Relaxed structures: Mn2CoAl

In Mn2CoAl, one Co atom in 8 was replaced by Nb, W or Re. All runs used one cell of 32 atoms, in which the atoms and the lattice relaxed.

Mn2CoAl (F-43m), spin-polarized, relaxed in r2SCAN+rVV10:
{"group": "F-43m", "cell": {"a": 5.89}, "sites": [["Al", "4c", 0.25, 0.25, 0.25], ["Co", "4b", 0, 0, 0.5], ["Mn", "4a", 0, 0, 0], ["Mn", "4d", 0.25, 0.25, 0.75]]}

Nb substituting for Co in Mn2CoAl (F-43m), 1 in 8, spin-polarized, relaxed in r2SCAN (doubtful):
{"group": "F-43m", "cell": {"a": 11.894}, "sites": [["Al", "16e", 0.1182, 0.1182, 0.8818], ["Al", "16e", 0.1263, 0.1263, 0.3737], ["Co", "4c", 0.25, 0.25, 0.25], ["Co", "24f", 0, 0, 0.2517], ["Mn", "4a", 0, 0, 0], ["Mn", "4b", 0, 0, 0.5], ["Mn", "16e", 0.1205, 0.1205, 0.6205], ["Mn", "16e", 0.1265, 0.1265, 0.1265], ["Mn", "24g", 0.0048, 0.25, 0.75], ["Nb", "4d", 0.25, 0.25, 0.75]]}

Nb substituting for Co in Mn2CoAl (F-43m), 1 in 8, spin-polarized, relaxed in PBEsol (doubtful):
{"group": "F-43m", "cell": {"a": 11.397}, "sites": [["Al", "16e", 0.1188, 0.1188, 0.8812], ["Al", "16e", 0.1249, 0.1249, 0.3751], ["Co", "4c", 0.25, 0.25, 0.25], ["Co", "24f", 0, 0, 0.2512], ["Mn", "4a", 0, 0, 0], ["Mn", "4b", 0, 0, 0.5], ["Mn", "16e", 0.1248, 0.1248, 0.6248], ["Mn", "16e", 0.1257, 0.1257, 0.1257], ["Mn", "24g", 0.0024, 0.25, 0.25], ["Nb", "4d", 0.25, 0.25, 0.75]]}

Nb substituting for Co in Mn2CoAl (F-43m), 1 in 8, spin-polarized, relaxed in r2SCAN+rVV10 (doubtful):
{"group": "F-43m", "cell": {"a": 11.861}, "sites": [["Al", "16e", 0.1182, 0.1182, 0.8818], ["Al", "16e", 0.1263, 0.1263, 0.3737], ["Co", "4c", 0.25, 0.25, 0.25], ["Co", "24f", 0, 0, 0.2518], ["Mn", "4a", 0, 0, 0], ["Mn", "4b", 0, 0, 0.5], ["Mn", "16e", 0.1205, 0.1205, 0.6205], ["Mn", "16e", 0.1265, 0.1265, 0.1265], ["Mn", "24g", 0.0047, 0.25, 0.75], ["Nb", "4d", 0.25, 0.25, 0.75]]}

W substituting for Co in Mn2CoAl (F-43m), 1 in 8, spin-polarized, relaxed in r2SCAN (doubtful):
{"group": "F-43m", "cell": {"a": 11.868}, "sites": [["Al", "16e", 0.1195, 0.1195, 0.8805], ["Al", "16e", 0.1262, 0.1262, 0.3738], ["Co", "4c", 0.25, 0.25, 0.25], ["Co", "24f", 0, 0, 0.2519], ["Mn", "4a", 0, 0, 0], ["Mn", "4b", 0, 0, 0.5], ["Mn", "16e", 0.122, 0.122, 0.622], ["Mn", "16e", 0.1263, 0.1263, 0.1263], ["Mn", "24g", 0.0046, 0.25, 0.75], ["W", "4d", 0.25, 0.25, 0.75]]}

W substituting for Co in Mn2CoAl (F-43m), 1 in 8, spin-polarized, relaxed in PBEsol (doubtful):
{"group": "F-43m", "cell": {"a": 11.376}, "sites": [["Al", "16e", 0.1198, 0.1198, 0.8802], ["Al", "16e", 0.125, 0.125, 0.375], ["Co", "4c", 0.25, 0.25, 0.25], ["Co", "24f", 0, 0, 0.2508], ["Mn", "4a", 0, 0, 0], ["Mn", "4b", 0, 0, 0.5], ["Mn", "16e", 0.124, 0.124, 0.624], ["Mn", "16e", 0.1255, 0.1255, 0.1255], ["Mn", "24g", 0.001, 0.25, 0.25], ["W", "4d", 0.25, 0.25, 0.75]]}

W substituting for Co in Mn2CoAl (F-43m), 1 in 8, spin-polarized, relaxed in r2SCAN+rVV10 (doubtful):
{"group": "F-43m", "cell": {"a": 11.836}, "sites": [["Al", "16e", 0.1195, 0.1195, 0.8805], ["Al", "16e", 0.1262, 0.1262, 0.3738], ["Co", "4c", 0.25, 0.25, 0.25], ["Co", "24f", 0, 0, 0.252], ["Mn", "4a", 0, 0, 0], ["Mn", "4b", 0, 0, 0.5], ["Mn", "16e", 0.1219, 0.1219, 0.6219], ["Mn", "16e", 0.1264, 0.1264, 0.1264], ["Mn", "24g", 0.0047, 0.25, 0.75], ["W", "4d", 0.25, 0.25, 0.75]]}

Re substituting for Co in Mn2CoAl (F-43m), 1 in 8, spin-polarized, relaxed in r2SCAN (doubtful):
{"group": "F-43m", "cell": {"a": 11.858}, "sites": [["Al", "16e", 0.1211, 0.1211, 0.8789], ["Al", "16e", 0.1259, 0.1259, 0.3741], ["Co", "4c", 0.25, 0.25, 0.25], ["Co", "24f", 0, 0, 0.2518], ["Mn", "4a", 0, 0, 0], ["Mn", "4b", 0, 0, 0.5], ["Mn", "16e", 0.1226, 0.1226, 0.6226], ["Mn", "16e", 0.126, 0.126, 0.126], ["Mn", "24g", 0.0034, 0.25, 0.75], ["Re", "4d", 0.25, 0.25, 0.75]]}

Re substituting for Co in Mn2CoAl (F-43m), 1 in 8, spin-polarized, relaxed in PBEsol (doubtful):
{"group": "F-43m", "cell": {"a": 11.367}, "sites": [["Al", "16e", 0.121, 0.121, 0.879], ["Al", "16e", 0.1248, 0.1248, 0.3752], ["Co", "4c", 0.25, 0.25, 0.25], ["Co", "24f", 0, 0, 0.2503], ["Mn", "4a", 0, 0, 0], ["Mn", "4b", 0, 0, 0.5], ["Mn", "16e", 0.1227, 0.1227, 0.6228], ["Mn", "16e", 0.1254, 0.1254, 0.1254], ["Mn", "24g", 0.0005, 0.25, 0.25], ["Re", "4d", 0.25, 0.25, 0.75]]}

Re substituting for Co in Mn2CoAl (F-43m), 1 in 8, spin-polarized, relaxed in r2SCAN+rVV10 (doubtful):
{"group": "F-43m", "cell": {"a": 11.824}, "sites": [["Al", "16e", 0.121, 0.121, 0.879], ["Al", "16e", 0.1259, 0.1259, 0.3741], ["Co", "4c", 0.25, 0.25, 0.25], ["Co", "24f", 0, 0, 0.2518], ["Mn", "4a", 0, 0, 0], ["Mn", "4b", 0, 0, 0.5], ["Mn", "16e", 0.1224, 0.1224, 0.6224], ["Mn", "16e", 0.126, 0.126, 0.126], ["Mn", "24g", 0.0036, 0.25, 0.75], ["Re", "4d", 0.25, 0.25, 0.75]]}
